Relaxed structures: P

One point defect at a time was put into pure P: P vacancy; P interstitial. The perfect cell has 48 atoms. Its lattice was held, and the atoms relaxed.

A neutral P vacancy in P (Cmce), 48-atom cell, relaxed in PBE+D3(BJ):
47
Lattice="-9.969 0 0 0 -10.195 0 -4.9845 -5.0975 8.327" pbc="T T T"
P -8.308 -4.669 0.089
P -4.953 -6.132 0.327
P -1.693 -6.132 0.327
P -9.956 -1.062 0.324
P -6.659 -1.062 0.324
P -3.323 -1.06 0.314
P -9.808 -6.011 1.508
P -6.807 -6.011 1.508
P -8.308 -11.209 1.825
P -4.985 -11.221 1.797
P -1.661 -11.221 1.797
P -3.323 -6.118 1.836
P -4.985 -9.059 2.402
P -1.661 -9.059 2.402
P -8.308 -9.038 2.442
P -3.323 -3.955 2.449
P -9.989 -3.948 2.357
P -6.626 -3.948 2.357
P -8.308 -3.983 3.821
P -9.99 -9.114 3.915
P -6.625 -9.114 3.915
P -3.323 -9.095 3.892
P -11.615 -4.002 3.91
P -5 -4.002 3.91
P -9.993 -11.297 4.444
P -6.622 -11.297 4.444
P -11.615 -6.181 4.419
P -8.308 -6.157 4.397
P -5 -6.181 4.419
P -3.323 -11.27 4.472
P -8.308 -11.311 5.905
P -13.292 -6.26 5.903
P -9.954 -6.201 5.905
P -6.661 -6.201 5.905
P -11.635 -11.318 5.96
P -4.98 -11.318 5.96
P -8.308 -9.132 6.437
P -13.292 -4.081 6.483
P -9.971 -4.039 6.521
P -6.645 -4.039 6.521
P -11.775 -9.217 6.735
P -4.84 -9.217 6.735
P -11.647 -14.201 7.99
P -8.308 -14.196 8.004
P -4.968 -14.201 7.99
P -9.936 -9.097 7.964
P -6.679 -9.097 7.964

A neutral P interstitial in P (Cmce), 48-atom cell, relaxed in PBE+D3(BJ):
49
Lattice="-9.969 0 0 0 -10.195 0 -4.9845 -5.0975 8.327" pbc="T T T"
P -0.054 -0.971 0.079
P -6.604 -1.038 0.159
P -3.331 -1.03 0.218
P -8.309 -6.164 0.316
P -5.01 -6.161 0.346
P -1.697 -6.169 0.316
P -8.375 -10.982 1.54
P -4.991 -1.095 1.711
P -1.612 -1.135 1.705
P -9.997 -6.406 1.766
P -6.672 -6.184 1.838
P -3.344 -6.213 1.822
P -5.007 -9.156 2.413
P -1.689 -9.186 2.38
P -8.298 -8.944 2.432
P -9.956 -4.243 2.362
P -6.69 -4.026 2.447
P -3.344 -4.033 2.395
P -9.163 -1.992 3.151
P -6.652 -9.186 3.918
P -3.334 -9.155 3.886
P -10.012 -8.939 3.864
P -8.355 -4.243 3.939
P -11.621 -4.027 3.854
P -4.997 -4.033 3.904
P -8.312 -6.406 4.534
P -11.639 -6.185 4.462
P -4.997 -6.212 4.478
P -6.728 -11.329 4.596
P -3.35 -11.289 4.587
P -9.934 -10.975 4.762
P -13.3 -6.161 5.955
P -10.001 -6.164 5.984
P -6.645 -6.168 5.985
P -11.705 -11.231 6.139
P -5.01 -11.224 6.081
P -8.286 -11.165 6.221
P -13.288 -3.964 6.43
P -9.959 -3.952 6.419
P -6.714 -3.948 6.393
P -11.665 -9.049 6.696
P -5.002 -9.047 6.688
P -8.295 -8.99 6.756
P -11.63 -14.148 7.931
P -8.324 -14.145 7.939
P -5.03 -14.088 7.873
P -13.337 -9.051 8.207
P -10.007 -9.061 8.198
P -6.611 -9.047 8.236
